Relaxed structures: Nb3Si

Superlattices of Nb3Si and Hf3Si were built with (111) interfaces. Each has n planes of Nb and then n of Hf, and n was varied. Each stands free: its atoms and lattice relaxed, so the two kinds of layer share one in-plane lattice. The two pure crystals are given unstrained, in the same structure.

Hf3Nb3Si2 (R32), 1 + 1 superlattice, relaxed in r2SCAN (VASP):
{"group": "R32", "cell": {"a": 7.383, "c": 9.063}, "sites": [["Hf", "9d", 0, 0.7466, 0], ["Nb", "9e", 0, 0.2462, 0.5], ["Si", "6c", 0, 0, 0.2542]]}

Hf3Nb3Si2 (R32), 1 + 1 superlattice, relaxed in PBEsol (GPAW):
{"group": "R32", "cell": {"a": 7.337, "c": 9.005}, "sites": [["Hf", "9d", 0, 0.7472, 0], ["Nb", "9e", 0, 0.2463, 0.5], ["Si", "6c", 0, 0, 0.255]]}

Hf3Nb3Si2 (R-3), 2 + 2 superlattice, relaxed in PBEsol (GPAW):
{"group": "R-3", "cell": {"a": 7.367, "c": 17.946}, "sites": [["Hf", "18f", 0.0047, 0.2545, 0.1205], ["Nb", "18f", 0.0134, 0.7605, 0.3746], ["Si", "3a", 0, 0, 0], ["Si", "3b", 0, 0, 0.5], ["Si", "6c", 0, 0, 0.2513]]}

Hf3Si (Pm-3n), relaxed in r2SCAN (VASP):
{"group": "Pm-3n", "cell": {"a": 5.365}, "sites": [["Hf", "6c", 0, 0.5, 0.25], ["Si", "2a", 0, 0, 0]]}

Hf3Si (Pm-3n), relaxed in PBEsol (GPAW):
{"group": "Pm-3n", "cell": {"a": 5.339}, "sites": [["Hf", "6c", 0, 0.5, 0.25], ["Si", "2a", 0, 0, 0]]}
